Relaxed structures: NbMo

In NbMo, every Nb atom was replaced by Ti, Ta or W. Each began in the structure of NbMo, and the atoms and the lattice relaxed within its symmetry.

TaMo (R-3m), unstable to distortion according to a learned potential, relaxed in PBEsol (VASP):
{"group": "R-3m", "cell": {"a": 3.062, "c": 12.46}, "sites": [["Mo", "3b", 0, 0, 0.5], ["Ta", "3a", 0, 0, 0]]}

WMo (R-3m), unstable to distortion according to a learned potential, relaxed in PBEsol (VASP):
{"group": "R-3m", "cell": {"a": 2.974, "c": 12.497}, "sites": [["Mo", "3b", 0, 0, 0.5], ["W", "3a", 0, 0, 0]]}

WMo (R-3m), held on the lattice of NbMo, relaxed in PBEsol (VASP):
{"group": "R-3m", "cell": {"a": 3.072, "c": 12.305}, "sites": [["Mo", "3b", 0, 0, 0.5], ["W", "3a", 0, 0, 0]]}
